Relaxed structures: MnO2

A uniaxial stress strained MnO2 along [001]. Positive strain is tensile. The atoms and the rest of the lattice relaxed, so that the only stress is the imposed one.

MnO2 (Pnnm), +1% uniaxial strain along [001], spin-polarized, relaxed in PBEsol (VASP):
{"group": "Pnnm", "cell": {"a": 4.303, "b": 4.417, "c": 2.86}, "sites": [["Mn", "2a", 0, 0, 0], ["O", "4g", 0.2063, 0.814, 0.5]]}

MnO2 (Pnnm), +2% uniaxial strain along [001], spin-polarized, relaxed in PBEsol (VASP):
{"group": "Pnnm", "cell": {"a": 4.287, "b": 4.407, "c": 2.889}, "sites": [["Mn", "2a", 0, 0, 0], ["O", "4g", 0.206, 0.8149, 0.5]]}

MnO2 (Pnnm), +3% uniaxial strain along [001], spin-polarized, relaxed in PBEsol (VASP):
{"group": "Pnnm", "cell": {"a": 4.272, "b": 4.397, "c": 2.917}, "sites": [["Mn", "2a", 0, 0, 0], ["O", "4g", 0.2056, 0.8157, 0.5]]}

MnO2 (Pnnm), +3% uniaxial strain along [001], other dimensions held, spin-polarized, relaxed in PBEsol (VASP):
{"group": "Pnnm", "cell": {"a": 4.338, "b": 4.411, "c": 2.917}, "sites": [["Mn", "2a", 0, 0, 0], ["O", "4g", 0.2, 0.8107, 0.5]]}
